Relaxed structures: Zn2TiO4

In Zn2TiO4, one Zn atom in 8 (6-fold site) was replaced by Sb or Au. All runs used one cell of 28 atoms, in which the atoms and the lattice relaxed.

Sb substituting for Zn (6-fold site) in Zn2TiO4 (P4322), 1 in 8, relaxed in r2SCAN (VASP):
28
Lattice="6.1788 0 0.0712 0 6.0102 0 0.0992 0 8.4908" pbc="T T T"
O 1.697 0.094 0.031
Sb 0 1.431 0
Ti 3.089 1.488 0.036
O 1.689 2.933 0.178
Zn 4.694 4.47 1.188
O 3.055 1.595 2.026
O 0.23 4.425 2.141
O 0.255 1.592 2.223
Ti 1.602 3.039 2.223
Zn 1.636 6.008 2.221
O 3.067 4.418 2.301
Zn 4.661 1.509 3.242
O 1.716 3.106 4.169
Zn 0.05 4.591 4.245
Ti 3.139 4.557 4.281
O 1.694 5.854 4.279
O 4.584 5.854 4.283
O 4.562 3.106 4.392
Zn 1.617 1.509 5.32
O 6.023 1.592 6.339
Ti 4.676 3.039 6.339
O 3.211 4.418 6.261
Zn 4.642 6.008 6.341
O 6.048 4.425 6.421
O 3.223 1.595 6.536
Zn 1.584 4.47 7.374
O 4.589 2.933 8.384
O 4.581 0.094 8.531

Sb substituting for Zn (6-fold site) in Zn2TiO4 (P4322), 1 in 8, relaxed in PBEsol (Quantum ESPRESSO):
28
Lattice="6.1676 0 0.0752 0 5.9911 0 0.1051 0 8.447" pbc="T T T"
O 1.704 0.091 0.029
Sb 0 1.438 0
Ti 3.084 1.486 0.038
O 1.692 2.928 0.18
Zn 4.695 4.455 1.186
O 3.056 1.596 2.017
O 0.236 4.407 2.127
O 0.264 1.592 2.227
Ti 1.608 3.028 2.22
Zn 1.641 5.984 2.199
O 3.071 4.397 2.291
Zn 4.653 1.504 3.227
O 1.724 3.096 4.153
Zn 0.053 4.566 4.224
Ti 3.136 4.551 4.261
O 1.694 5.834 4.259
O 4.579 5.834 4.263
O 4.549 3.096 4.37
Zn 1.619 1.504 5.295
O 3.202 4.397 6.232
O 6.009 1.592 6.296
Ti 4.665 3.028 6.302
Zn 4.631 5.984 6.323
O 6.036 4.407 6.395
O 3.217 1.596 6.505
Zn 1.578 4.455 7.336
O 4.581 2.928 8.342
O 4.568 0.091 8.494

Au substituting for Zn (6-fold site) in Zn2TiO4 (P4322), 1 in 8, spin-polarized, relaxed in r2SCAN (VASP):
28
Lattice="6.0393 0 0.042 0 6.0185 0 0.0589 0 8.57" pbc="T T T"
Au 0 1.494 0
Ti 3.02 1.475 0.021
O 1.659 0.082 0.064
O 1.647 2.955 0.2
Zn 4.521 4.483 1.142
O 2.993 1.613 1.986
O 0.16 4.39 2.156
Zn 1.507 5.982 2.171
Ti 1.46 2.973 2.254
O 2.948 4.441 2.33
O 0.291 1.574 2.526
Zn 4.517 1.535 3.291
O 1.67 3.149 4.18
Zn 0.029 4.601 4.285
Ti 3.049 4.614 4.306
O 1.637 5.87 4.313
O 4.461 5.87 4.299
O 4.428 3.149 4.432
Zn 1.581 1.535 5.321
O 5.807 1.574 6.086
O 3.151 4.441 6.282
Ti 4.638 2.973 6.358
Zn 4.591 5.982 6.441
O 5.938 4.39 6.456
O 3.105 1.613 6.626
Zn 1.577 4.483 7.47
O 4.451 2.955 8.412
O 4.44 0.082 8.548

Au substituting for Zn (6-fold site) in Zn2TiO4 (P4322), 1 in 8, spin-polarized, relaxed in PBEsol (Quantum ESPRESSO) (doubtful):
28
Lattice="5.995 0 0.0279 0 6.0046 0 0.0385 0 8.5565" pbc="T T T"
Au 0 1.506 0
Ti 2.998 1.483 0.014
O 1.644 0.089 0.052
O 1.64 2.966 0.189
Zn 4.474 4.477 1.132
O 2.969 1.615 1.971
O 0.15 4.374 2.147
Ti 1.439 2.96 2.245
Zn 1.489 5.961 2.155
O 2.921 4.429 2.328
O 0.279 1.564 2.518
Zn 4.473 1.529 3.278
O 1.651 3.132 4.165
Zn 0.019 4.57 4.278
Ti 3.017 4.608 4.292
O 1.609 5.855 4.302
O 4.425 5.855 4.282
O 4.383 3.132 4.419
Zn 1.56 1.529 5.306
O 5.755 1.564 6.066
Ti 4.594 2.96 6.339
O 3.113 4.429 6.257
O 5.884 4.374 6.437
Zn 4.545 5.961 6.43
O 3.065 1.615 6.614
Zn 1.559 4.477 7.452
O 4.394 2.966 8.396
O 4.39 0.089 8.533
